Relaxed structures: W4S5Se3

In W4S5Se3, every W atom was replaced by Mo, Sn or Re. Each began in the structure of W4S5Se3, and the atoms and the lattice relaxed within its symmetry.

Sn4S5Se3 (P3m1), unstable to distortion according to a learned potential, relaxed in PBE+D3(BJ) (VASP):
{"group": "P3m1", "cell": {"a": 3.69, "c": 23.063}, "sites": [["S", "1b", "1/3", "2/3", 0.3062], ["S", "1b", "1/3", "2/3", 0.8057], ["S", "1c", "2/3", "1/3", 0.0531], ["S", "1c", "2/3", "1/3", 0.193], ["S", "1c", "2/3", "1/3", 0.6935], ["Se", "1b", "1/3", "2/3", 0.4533], ["Se", "1b", "1/3", "2/3", 0.9506], ["Se", "1c", "2/3", "1/3", 0.5465], ["Sn", "1b", "1/3", "2/3", 0.1239], ["Sn", "1b", "1/3", "2/3", 0.6263], ["Sn", "1c", "2/3", "1/3", 0.3734], ["Sn", "1c", "2/3", "1/3", 0.8744]]}

Re4S5Se3 (P3m1), unstable to distortion according to a learned potential, relaxed in PBE+D3(BJ) (VASP) (doubtful):
{"group": "P3m1", "cell": {"a": 3.155, "c": 24.625}, "sites": [["Re", "1b", "1/3", "2/3", 0.1257], ["Re", "1b", "1/3", "2/3", 0.6324], ["Re", "1c", "2/3", "1/3", 0.3652], ["Re", "1c", "2/3", "1/3", 0.8728], ["S", "1b", "1/3", "2/3", 0.3042], ["S", "1b", "1/3", "2/3", 0.812], ["S", "1c", "2/3", "1/3", 0.0617], ["S", "1c", "2/3", "1/3", 0.1882], ["S", "1c", "2/3", "1/3", 0.6932], ["Se", "1b", "1/3", "2/3", 0.4393], ["Se", "1b", "1/3", "2/3", 0.9473], ["Se", "1c", "2/3", "1/3", 0.5581]]}

Sn4S5Se3 (P3m1), held on the lattice of W4S5Se3, relaxed in PBE+D3(BJ) (VASP):
{"group": "P3m1", "cell": {"a": 3.2, "c": 24.766}, "sites": [["S", "1b", "1/3", "2/3", 0.292], ["S", "1b", "1/3", "2/3", 0.8013], ["S", "1c", "2/3", "1/3", 0.0559], ["S", "1c", "2/3", "1/3", 0.1957], ["S", "1c", "2/3", "1/3", 0.7045], ["Se", "1b", "1/3", "2/3", 0.4594], ["Se", "1b", "1/3", "2/3", 0.9596], ["Se", "1c", "2/3", "1/3", 0.5379], ["Sn", "1b", "1/3", "2/3", 0.1262], ["Sn", "1b", "1/3", "2/3", 0.6355], ["Sn", "1c", "2/3", "1/3", 0.3609], ["Sn", "1c", "2/3", "1/3", 0.871]]}
